Relaxed structures: ScPt2Si2

In ScPt2Si2, one Sc atom in 8 was replaced by Ti, Zr or Ta. All runs used one cell of 40 atoms, in which the atoms and the lattice relaxed.

Ti substituting for Sc in ScPt2Si2 (P4/nmm), 1 in 8, relaxed in r2SCAN:
{"group": "I4mm", "cell": {"a": 7.762, "c": 21.297}, "sites": [["Pt", "2a", 0, 0, 0.3205], ["Pt", "2a", 0, 0, 0.8164], ["Pt", "4b", 0, 0.5, 0.3191], ["Pt", "8c", 0.2462, 0.2462, 0.1815], ["Pt", "8d", 0, 0.2488, 0.9987], ["Pt", "8d", 0, 0.2504, 0.5018], ["Sc", "2a", 0, 0, 0.617], ["Sc", "4b", 0, 0.5, 0.1163], ["Sc", "8c", 0.2496, 0.2496, 0.3845], ["Si", "2a", 0, 0, 0.4299], ["Si", "2a", 0, 0, 0.926], ["Si", "4b", 0, 0.5, 0.4285], ["Si", "8c", 0.2461, 0.2461, 0.0724], ["Si", "8d", 0, 0.2486, 0.2514], ["Si", "8d", 0, 0.2521, 0.7486], ["Ti", "2a", 0, 0, 0.1068]]}

Ti substituting for Sc in ScPt2Si2 (P4/nmm), 1 in 8, relaxed in PBEsol:
{"group": "I4mm", "cell": {"a": 7.705, "c": 21.35}, "sites": [["Pt", "2a", 0, 0, 0.3211], ["Pt", "2a", 0, 0, 0.8167], ["Pt", "4b", 0, 0.5, 0.3194], ["Pt", "8c", 0.2457, 0.2457, 0.1811], ["Pt", "8d", 0, 0.2487, 0.9988], ["Pt", "8d", 0, 0.2506, 0.5017], ["Sc", "2a", 0, 0, 0.6161], ["Sc", "4b", 0, 0.5, 0.1154], ["Sc", "8c", 0.2493, 0.2493, 0.3853], ["Si", "2a", 0, 0, 0.4299], ["Si", "2a", 0, 0, 0.9257], ["Si", "4b", 0, 0.5, 0.4282], ["Si", "8c", 0.2464, 0.2464, 0.0725], ["Si", "8d", 0, 0.2484, 0.2515], ["Si", "8d", 0, 0.2521, 0.7484], ["Ti", "2a", 0, 0, 0.1067]]}

Zr substituting for Sc in ScPt2Si2 (P4/nmm), 1 in 8, relaxed in r2SCAN:
{"group": "I4mm", "cell": {"a": 7.797, "c": 21.221}, "sites": [["Pt", "2a", 0, 0, 0.3192], ["Pt", "2a", 0, 0, 0.8179], ["Pt", "4b", 0, 0.5, 0.3183], ["Pt", "8c", 0.2488, 0.2488, 0.1818], ["Pt", "8d", 0, 0.2495, 0.9993], ["Pt", "8d", 0, 0.2502, 0.5006], ["Sc", "2a", 0, 0, 0.6174], ["Sc", "4b", 0, 0.5, 0.1159], ["Sc", "8c", 0.2499, 0.2499, 0.8842], ["Si", "2a", 0, 0, 0.4289], ["Si", "2a", 0, 0, 0.9275], ["Si", "4b", 0, 0.5, 0.4282], ["Si", "8c", 0.2497, 0.2497, 0.0719], ["Si", "8d", 0, 0.2491, 0.2506], ["Si", "8d", 0, 0.25, 0.7495], ["Zr", "2a", 0, 0, 0.1133]]}

Zr substituting for Sc in ScPt2Si2 (P4/nmm), 1 in 8, relaxed in PBEsol:
{"group": "I4mm", "cell": {"a": 7.733, "c": 21.3}, "sites": [["Pt", "2a", 0, 0, 0.32], ["Pt", "2a", 0, 0, 0.8183], ["Pt", "4b", 0, 0.5, 0.3187], ["Pt", "8c", 0.2487, 0.2487, 0.1812], ["Pt", "8d", 0, 0.2494, 0.9995], ["Pt", "8d", 0, 0.2504, 0.5005], ["Sc", "2a", 0, 0, 0.6163], ["Sc", "4b", 0, 0.5, 0.115], ["Sc", "8c", 0.2498, 0.2498, 0.385], ["Si", "2a", 0, 0, 0.4288], ["Si", "2a", 0, 0, 0.9273], ["Si", "4b", 0, 0.5, 0.4279], ["Si", "8c", 0.25, 0.25, 0.0721], ["Si", "8d", 0, 0.2488, 0.2506], ["Si", "8d", 0, 0.25, 0.7494], ["Zr", "2a", 0, 0, 0.1129]]}

Ta substituting for Sc in ScPt2Si2 (P4/nmm), 1 in 8, relaxed in r2SCAN:
{"group": "I4mm", "cell": {"a": 7.74, "c": 21.39}, "sites": [["Pt", "2a", 0, 0, 0.3221], ["Pt", "2a", 0, 0, 0.8153], ["Pt", "4b", 0, 0.5, 0.3193], ["Pt", "8c", 0.2434, 0.2434, 0.1814], ["Pt", "8d", 0, 0.248, 0.9978], ["Pt", "8d", 0, 0.251, 0.5025], ["Sc", "2a", 0, 0, 0.6173], ["Sc", "4b", 0, 0.5, 0.1156], ["Sc", "8c", 0.249, 0.249, 0.3853], ["Si", "2a", 0, 0, 0.431], ["Si", "2a", 0, 0, 0.9243], ["Si", "4b", 0, 0.5, 0.4283], ["Si", "8c", 0.2459, 0.2459, 0.0725], ["Si", "8d", 0, 0.2477, 0.2525], ["Si", "8d", 0, 0.2527, 0.7476], ["Ta", "2a", 0, 0, 0.1049]]}

Ta substituting for Sc in ScPt2Si2 (P4/nmm), 1 in 8, relaxed in PBEsol:
{"group": "I4mm", "cell": {"a": 7.69, "c": 21.416}, "sites": [["Pt", "2a", 0, 0, 0.3223], ["Pt", "2a", 0, 0, 0.8158], ["Pt", "4b", 0, 0.5, 0.3195], ["Pt", "8c", 0.2432, 0.2432, 0.181], ["Pt", "8d", 0, 0.248, 0.9982], ["Pt", "8d", 0, 0.251, 0.5022], ["Sc", "2a", 0, 0, 0.6166], ["Sc", "4b", 0, 0.5, 0.1149], ["Sc", "8c", 0.2491, 0.2491, 0.386], ["Si", "2a", 0, 0, 0.4307], ["Si", "2a", 0, 0, 0.9244], ["Si", "4b", 0, 0.5, 0.4281], ["Si", "8c", 0.2467, 0.2467, 0.0726], ["Si", "8d", 0, 0.2477, 0.2524], ["Si", "8d", 0, 0.2526, 0.7475], ["Ta", "2a", 0, 0, 0.1053]]}
